Crystal record: Fe3Ni2 (C2/m)

The starting structure is that of Fe (Im-3m), with 2/5 of the Fe replaced by Ni in one ordered arrangement.

How was it computed?
VASP relaxed the cell in PBEsol, with PBE PAW potentials (Fe, Ni), a 450 eV cutoff, Gaussian smearing of 0.1 eV. A copy was also relaxed with the machine-learned potential MACE-MPA-0.

Computing times, on virtual CPUs of a shared server
Method | k-points | One run
PBEsol (VASP) | 9×9×14 | 3 min on 6 CPUs
MACE-MPA-0 | n/a | under 1 s on 1 CPU
One run is the wall time to compute the 5-atom cell from scratch, at fixed geometry with those k-points, plus any analysis of its bands, orbitals and charges, which differs between methods.

The density of states is a broadened average over interpolated bands, and can be 20% or more from the value at the Fermi level itself. Bulk Fe3Ni2 was computed with parallel spins. At its relaxed geometry under PBEsol, the lower of two antiparallel starts ends about 15 meV per magnetic atom higher, and no other order was tried.

Where are the atoms?
data_Fe3Ni2
_symmetry_space_group_name_H-M 'C2/m'
_symmetry_Int_Tables_number 12
_cell_length_a 11.487
_cell_length_b 3.972
_cell_length_c 2.421
_cell_angle_alpha 90
_cell_angle_beta 99.26
_cell_angle_gamma 90
loop_
_atom_site_label
_atom_site_fract_x
_atom_site_fract_y
_atom_site_fract_z
Fe1 0.399 0 0.1043
Fe2 0 0 0.5
Ni1 0.1978 0 0.2896

What does the calculation predict?
Property | PBEsol | MACE-MPA-0
Formation energy (eV/atom) | 0.029 | 0.024
Spin moment per atom (μB) | 1.75 | n/a
Volume per atom (Å³) | 10.90 | 11.63
Bulk modulus (GPa) | n/a | 183
Density of states at E_F (states/eV per atom) | 1.09 | n/a

It has no band gap in PBEsol, and the states at the Fermi level are mainly Fe d and Ni d.

What has been measured?
A sample of this composition has been made, with a cell that fits Fm-3m (quoted by Paradezhenko et al., 2021).

What is known of its stability?
At 0 K, MACE-MPA-0 finds no imaginary vibration in a supercell of 80 atoms. In PBEsol it is unstable against its elements.